Relaxed structures: Ru2Ni3PtAl6

In Ru2Ni3PtAl6, one Ru atom in 8 was replaced by Fe, Mo or Ag. All runs used one cell of 48 atoms, in which the atoms and the lattice relaxed.

Ru2Ni3PtAl6 (P4/mmm), relaxed in HSE06:
{"group": "P4/mmm", "cell": {"a": 3.009, "c": 16.874}, "sites": [["Al", "2g", 0, 0, 0.0898], ["Al", "2g", 0, 0, 0.2527], ["Al", "2g", 0, 0, 0.4161], ["Ni", "1d", 0.5, 0.5, 0.5], ["Ni", "2h", 0.5, 0.5, 0.165], ["Pt", "1c", 0.5, 0.5, 0], ["Ru", "2h", 0.5, 0.5, 0.3334]]}

Fe substituting for Ru in Ru2Ni3PtAl6 (P4/mmm), 1 in 8, relaxed in r2SCAN:
{"group": "I4mm", "cell": {"a": 5.998, "c": 33.853}, "sites": [["Al", "8c", 0.2457, 0.2457, 0.3765], ["Al", "8c", 0.2461, 0.2461, 0.4579], ["Al", "8c", 0.2496, 0.2496, 0.0412], ["Al", "8c", 0.2497, 0.2497, 0.7955], ["Al", "8c", 0.2499, 0.2499, 0.2049], ["Al", "8c", 0.25, 0.25, 0.624], ["Fe", "2a", 0, 0, 0.4169], ["Ni", "2a", 0, 0, 0.1672], ["Ni", "2a", 0, 0, 0.3335], ["Ni", "2a", 0, 0, 0.4994], ["Ni", "2a", 0, 0, 0.6671], ["Ni", "2a", 0, 0, 0.8334], ["Ni", "2a", 0, 0, 0.9994], ["Ni", "4b", 0, 0.5, 0.1671], ["Ni", "4b", 0, 0.5, 0.3332], ["Ni", "4b", 0, 0.5, 0.4997], ["Pt", "2a", 0, 0, 0.2503], ["Pt", "2a", 0, 0, 0.7502], ["Pt", "4b", 0, 0.5, 0.2502], ["Ru", "2a", 0, 0, 0.083], ["Ru", "2a", 0, 0, 0.5829], ["Ru", "2a", 0, 0, 0.9168], ["Ru", "4b", 0, 0.5, 0.0829], ["Ru", "4b", 0, 0.5, 0.4168]]}

Fe substituting for Ru in Ru2Ni3PtAl6 (P4/mmm), 1 in 8, relaxed in PBEsol:
{"group": "I4mm", "cell": {"a": 5.989, "c": 33.81}, "sites": [["Al", "8c", 0.2458, 0.2458, 0.3764], ["Al", "8c", 0.2463, 0.2463, 0.4581], ["Al", "8c", 0.2495, 0.2495, 0.0411], ["Al", "8c", 0.2497, 0.2497, 0.7955], ["Al", "8c", 0.2499, 0.2499, 0.2049], ["Al", "8c", 0.2499, 0.2499, 0.6241], ["Fe", "2a", 0, 0, 0.417], ["Ni", "2a", 0, 0, 0.1671], ["Ni", "2a", 0, 0, 0.3335], ["Ni", "2a", 0, 0, 0.4994], ["Ni", "2a", 0, 0, 0.6671], ["Ni", "2a", 0, 0, 0.8334], ["Ni", "2a", 0, 0, 0.9994], ["Ni", "4b", 0, 0.5, 0.1671], ["Ni", "4b", 0, 0.5, 0.3333], ["Ni", "4b", 0, 0.5, 0.4997], ["Pt", "2a", 0, 0, 0.2502], ["Pt", "2a", 0, 0, 0.7502], ["Pt", "4b", 0, 0.5, 0.2502], ["Ru", "2a", 0, 0, 0.083], ["Ru", "2a", 0, 0, 0.5828], ["Ru", "2a", 0, 0, 0.9168], ["Ru", "4b", 0, 0.5, 0.0829], ["Ru", "4b", 0, 0.5, 0.4169]]}

Fe substituting for Ru in Ru2Ni3PtAl6 (P4/mmm), 1 in 8, relaxed in HSE06:
{"group": "I4mm", "cell": {"a": 6.003, "c": 33.718}, "sites": [["Al", "8c", 0.2459, 0.2459, 0.3769], ["Al", "8c", 0.2461, 0.2461, 0.4576], ["Al", "8c", 0.2498, 0.2498, 0.7953], ["Al", "8c", 0.2498, 0.2498, 0.0416], ["Al", "8c", 0.2499, 0.2499, 0.2051], ["Al", "8c", 0.25, 0.25, 0.1236], ["Fe", "2a", 0, 0, 0.4167], ["Ni", "2a", 0, 0, 0.1675], ["Ni", "2a", 0, 0, 0.3333], ["Ni", "2a", 0, 0, 0.4994], ["Ni", "2a", 0, 0, 0.6675], ["Ni", "2a", 0, 0, 0.8329], ["Ni", "2a", 0, 0, 0.9995], ["Ni", "4b", 0, 0.5, 0.1675], ["Ni", "4b", 0, 0.5, 0.3328], ["Ni", "4b", 0, 0.5, 0.4997], ["Pt", "2a", 0, 0, 0.2503], ["Pt", "2a", 0, 0, 0.7501], ["Pt", "4b", 0, 0.5, 0.2502], ["Ru", "2a", 0, 0, 0.0831], ["Ru", "2a", 0, 0, 0.5831], ["Ru", "2a", 0, 0, 0.9166], ["Ru", "4b", 0, 0.5, 0.0831], ["Ru", "4b", 0, 0.5, 0.4167]]}

Ag substituting for Ru in Ru2Ni3PtAl6 (P4/mmm), 1 in 8, relaxed in r2SCAN (doubtful: two programs disagree under PBEsol):
{"group": "I4mm", "cell": {"a": 5.998, "c": 34.268}, "sites": [["Ag", "2a", 0, 0, 0.4177], ["Al", "8c", 0.2405, 0.2405, 0.9608], ["Al", "8c", 0.2405, 0.2405, 0.874], ["Al", "8c", 0.2474, 0.2474, 0.2946], ["Al", "8c", 0.2486, 0.2486, 0.5422], ["Al", "8c", 0.2494, 0.2494, 0.124], ["Al", "8c", 0.2495, 0.2495, 0.7044], ["Ni", "2a", 0, 0, 0.0018], ["Ni", "2a", 0, 0, 0.1661], ["Ni", "2a", 0, 0, 0.3343], ["Ni", "2a", 0, 0, 0.4996], ["Ni", "2a", 0, 0, 0.6665], ["Ni", "2a", 0, 0, 0.8314], ["Ni", "4b", 0, 0.5, 0.0002], ["Ni", "4b", 0, 0.5, 0.1665], ["Ni", "4b", 0, 0.5, 0.3336], ["Pt", "2a", 0, 0, 0.2483], ["Pt", "2a", 0, 0, 0.7494], ["Pt", "4b", 0, 0.5, 0.2498], ["Ru", "2a", 0, 0, 0.083], ["Ru", "2a", 0, 0, 0.5835], ["Ru", "2a", 0, 0, 0.9173], ["Ru", "4b", 0, 0.5, 0.0831], ["Ru", "4b", 0, 0.5, 0.4174]]}

Ag substituting for Ru in Ru2Ni3PtAl6 (P4/mmm), 1 in 8, relaxed in PBEsol (doubtful: two programs disagree under PBEsol):
{"group": "I4mm", "cell": {"a": 5.977, "c": 34.335}, "sites": [["Ag", "2a", 0, 0, 0.4178], ["Al", "8c", 0.2407, 0.2407, 0.8741], ["Al", "8c", 0.2411, 0.2411, 0.9608], ["Al", "8c", 0.2473, 0.2473, 0.2948], ["Al", "8c", 0.2486, 0.2486, 0.542], ["Al", "8c", 0.2494, 0.2494, 0.124], ["Al", "8c", 0.2494, 0.2494, 0.7042], ["Ni", "2a", 0, 0, 0.0019], ["Ni", "2a", 0, 0, 0.1658], ["Ni", "2a", 0, 0, 0.3347], ["Ni", "2a", 0, 0, 0.4996], ["Ni", "2a", 0, 0, 0.6661], ["Ni", "2a", 0, 0, 0.8316], ["Ni", "4b", 0, 0.5, 0.0003], ["Ni", "4b", 0, 0.5, 0.1661], ["Ni", "4b", 0, 0.5, 0.3339], ["Pt", "2a", 0, 0, 0.2482], ["Pt", "2a", 0, 0, 0.7494], ["Pt", "4b", 0, 0.5, 0.2498], ["Ru", "2a", 0, 0, 0.0828], ["Ru", "2a", 0, 0, 0.5833], ["Ru", "2a", 0, 0, 0.9176], ["Ru", "4b", 0, 0.5, 0.0829], ["Ru", "4b", 0, 0.5, 0.4177]]}

Ag substituting for Ru in Ru2Ni3PtAl6 (P4/mmm), 1 in 8, relaxed in HSE06:
{"group": "I4mm", "cell": {"a": 6.023, "c": 33.906}, "sites": [["Ag", "2a", 0, 0, 0.4173], ["Al", "8c", 0.2396, 0.2396, 0.9604], ["Al", "8c", 0.24, 0.24, 0.874], ["Al", "8c", 0.2479, 0.2479, 0.2944], ["Al", "8c", 0.2487, 0.2487, 0.5426], ["Al", "8c", 0.2495, 0.2495, 0.1238], ["Al", "8c", 0.2496, 0.2496, 0.7048], ["Ni", "2a", 0, 0, 0.0016], ["Ni", "2a", 0, 0, 0.167], ["Ni", "2a", 0, 0, 0.3333], ["Ni", "2a", 0, 0, 0.4994], ["Ni", "2a", 0, 0, 0.6674], ["Ni", "2a", 0, 0, 0.8308], ["Ni", "4b", 0, 0.5, 0.1675], ["Ni", "4b", 0, 0.5, 0.3327], ["Ni", "4b", 0, 0.5, 0.4999], ["Pt", "2a", 0, 0, 0.2489], ["Pt", "2a", 0, 0, 0.7495], ["Pt", "4b", 0, 0.5, 0.2501], ["Ru", "2a", 0, 0, 0.0835], ["Ru", "2a", 0, 0, 0.5838], ["Ru", "2a", 0, 0, 0.9168], ["Ru", "4b", 0, 0.5, 0.0835], ["Ru", "4b", 0, 0.5, 0.4166]]}
